Ir2Ga5 (C2/c)

Ir2Ga5 was modelled from Ir2In5 (C2/c) by replacing In by Ga.

We optimised the atoms and lattice with plane-wave r2SCAN in our DFT code, keeping the symmetry. For comparison we relaxed it with the hybrid HSE06 (our DFT code), PBEsol (our DFT code) and the machine-learned potential PET-OMat-S.

Computing times, on virtual CPUs of a shared AMD EPYC server
Method | k-points | One run
r2SCAN (our DFT code) | 6×6×4 | 1.8 min on 1 CPU
PBEsol (our DFT code) | 6×6×4 | 73 s on 1 CPU
OFR2 (VASP) | 6×6×4 | not given
r2SCAN (our DFT code, second run) | 6×6×4 | 84 s on 1 CPU
HSE06 (our DFT code) | 6×6×4 | 71 s on 8 CPUs
HSE12s (our DFT code) | 6×6×4 | 64 s on 8 CPUs
PET-OMat-S | n/a | under 1 s on 1 CPU
One run is the wall time to compute the 14-atom cell from scratch, at fixed geometry with those k-points, plus any analysis of its bands, orbitals and charges, which differs between methods.

HSE06 tends to make a metal's bands too wide and its moments too large, so a GGA is often nearer to measurement. The density of states is a broadened average over interpolated bands, and can be 20% or more from the value at the Fermi level itself.

{"space_group": "C2/c (No. 15)", "abc_angstrom": [13.119, 4.777, 7.463], "angles": [90, 104.09, 90], "sites": [["Ga", "4e", 0, 0.153, 0.75], ["Ga", "8f", 0.0787, 0.3483, 0.4206], ["Ga", "8f", 0.2745, 0.4182, 0.1581], ["Ir", "8f", 0.1089, 0.1523, 0.071]]}

Property | r2SCAN | HSE06 | PBEsol | PET-OMat-S
Formation energy (eV/atom) | −0.432 | −0.533 | −0.403 | −0.375
Volume per atom (Å³) | 16.20 | 16.20 | 15.97 | 16.75
Bulk modulus (GPa) | 123 | n/a | 128 | 103
Density of states within 0.4 eV of E_F (states/eV per atom) | 0.17 | 0.13 | 0.20 | n/a
Shear modulus (GPa) | 70 | n/a | 68 | 45
Debye temperature from elasticity (K) | 334 | n/a | 330 | 270
Highest phonon at Γ (cm⁻¹) | n/a | n/a | 288 | 274

It has no band gap in r2SCAN, and the states at the Fermi level are mainly Ga p and Ir d. It has none in HSE06 or HSE12s either.

At 0 K, PBEsol finds no imaginary vibration at the zone centre.